Relaxed structures: CaRhCoP2

One point defect at a time was put into CaRhCoP2: Rh-on-Co antisite; P-on-Rh antisite; Co-on-Rh antisite. The perfect cell has 25 atoms. Its lattice was held, and the atoms relaxed.

A neutral Rh-on-Co antisite in CaRhCoP2 (I-4m2), 25-atom cell, spin-polarized, relaxed in r2SCAN:
{"group": "I-4", "cell": {"a": 8.861, "c": 9.543}, "sites": [["Ca", "2d", 0, 0.5, 0.75], ["Ca", "8g", 0.0992, 0.8, 0.2496], ["Co", "8g", 0.0972, 0.3003, 0.9997], ["P", "4f", 0, 0.5, 0.1273], ["P", "8g", 0.1016, 0.7997, 0.8747], ["P", "8g", 0.1043, 0.7911, 0.6294], ["Rh", "2a", 0, 0, 0], ["Rh", "2b", 0, 0, 0.5], ["Rh", "8g", 0.0991, 0.2983, 0.4993]]}

A neutral Rh-on-Co antisite in CaRhCoP2 (I-4m2), 25-atom cell, spin-polarized, relaxed in PBEsol:
{"group": "I-4", "cell": {"a": 8.698, "c": 9.553}, "sites": [["Ca", "2d", 0, 0.5, 0.75], ["Ca", "8g", 0.0989, 0.8005, 0.25], ["Co", "8g", 0.0978, 0.3001, 0.0002], ["P", "4f", 0, 0.5, 0.13], ["P", "8g", 0.1011, 0.8, 0.8713], ["P", "8g", 0.1039, 0.7908, 0.6325], ["Rh", "2a", 0, 0, 0], ["Rh", "2b", 0, 0, 0.5], ["Rh", "8g", 0.1005, 0.3002, 0.4992]]}

A neutral P-on-Rh antisite in CaRhCoP2 (I-4m2), 25-atom cell, spin-polarized, relaxed in r2SCAN:
25
Lattice="5.9444 1.9815 -4.7715 1.9815 -5.9444 -4.7715 -1.9815 5.9444 -4.7715" pbc="T T T"
Rh 5.917 0.001 -11.884
Co 4.029 1.957 -11.87
Ca 3.889 3.932 -9.596
Ca 3.975 -0.059 -9.482
P 1.994 1.972 -8.324
P 1.983 5.963 -8.335
P 5.899 -1.983 -8.233
P 3.436 -1.981 -7.237
Co 6.001 0.051 -7.152
Rh 3.987 1.984 -7.152
Co 2.064 -0.142 -7.076
Rh 0.018 1.954 -7.126
Co 1.999 3.962 -7.15
P 0.018 3.98 -6.023
P 4.036 -3.982 -5.895
P 0.021 -0.006 -5.893
P 4.046 0.056 -5.893
P 3.957 3.961 -5.928
Ca 1.968 -5.848 -4.769
Ca 1.979 -2 -4.702
Ca 2.002 2.023 -4.745
P -0.271 3.952 -3.796
P 0.009 0.021 -3.59
Rh 1.988 0.051 -2.39
Co 0.067 2.117 -2.408

A neutral P-on-Rh antisite in CaRhCoP2 (I-4m2), 25-atom cell, spin-polarized, relaxed in PBEsol:
25
Lattice="5.835 1.945 -4.7764 1.945 -5.835 -4.7764 -1.945 5.835 -4.7764" pbc="T T T"
Rh 5.838 -0.021 -11.902
Co 3.957 1.904 -11.871
Ca 3.825 3.871 -9.603
Ca 3.898 -0.055 -9.506
P 1.943 1.918 -8.353
P 1.962 5.853 -8.366
P 5.684 -1.949 -8.195
P 3.419 -1.942 -7.193
Co 5.891 0.07 -7.165
Rh 3.906 1.939 -7.171
Co 1.965 3.882 -7.163
Co 2.017 -0.139 -7.106
Rh -0.019 1.92 -7.135
P 0.019 3.92 -6.036
P 3.96 -3.883 -5.864
P 0.031 -0.017 -5.903
P 3.971 0.024 -5.89
P 3.892 3.877 -5.92
Ca 1.921 -5.752 -4.769
Ca 1.956 1.987 -4.762
Ca 1.945 -1.966 -4.701
P -0.215 3.895 -3.833
P 0.01 0.032 -3.604
Rh 1.961 0.08 -2.402
Co 0.075 2.083 -2.407

A neutral Co-on-Rh antisite in CaRhCoP2 (I-4m2), 25-atom cell, spin-polarized, relaxed in r2SCAN:
{"group": "I-4", "cell": {"a": 8.861, "c": 9.543}, "sites": [["Ca", "2a", 0, 0, 0], ["Ca", "8g", 0.1002, 0.3013, 0.499], ["Co", "2c", 0, 0.5, 0.25], ["Co", "2d", 0, 0.5, 0.75], ["Co", "8g", 0.1002, 0.8002, 0.2499], ["P", "4e", 0, 0, 0.3751], ["P", "8g", 0.096, 0.308, 0.1308], ["P", "8g", 0.0989, 0.3005, 0.8752], ["Rh", "8g", 0.1015, 0.8005, 0.7499]]}

A neutral Co-on-Rh antisite in CaRhCoP2 (I-4m2), 25-atom cell, spin-polarized, relaxed in PBEsol:
{"group": "I-4", "cell": {"a": 8.698, "c": 9.553}, "sites": [["Ca", "2a", 0, 0, 0], ["Ca", "8g", 0.1004, 0.3004, 0.4991], ["Co", "2c", 0, 0.5, 0.25], ["Co", "2d", 0, 0.5, 0.75], ["Co", "8g", 0.1001, 0.8007, 0.2493], ["P", "4e", 0, 0, 0.3776], ["P", "8g", 0.0962, 0.3086, 0.1277], ["P", "8g", 0.0987, 0.3005, 0.879], ["Rh", "8g", 0.102, 0.8, 0.7502]]}
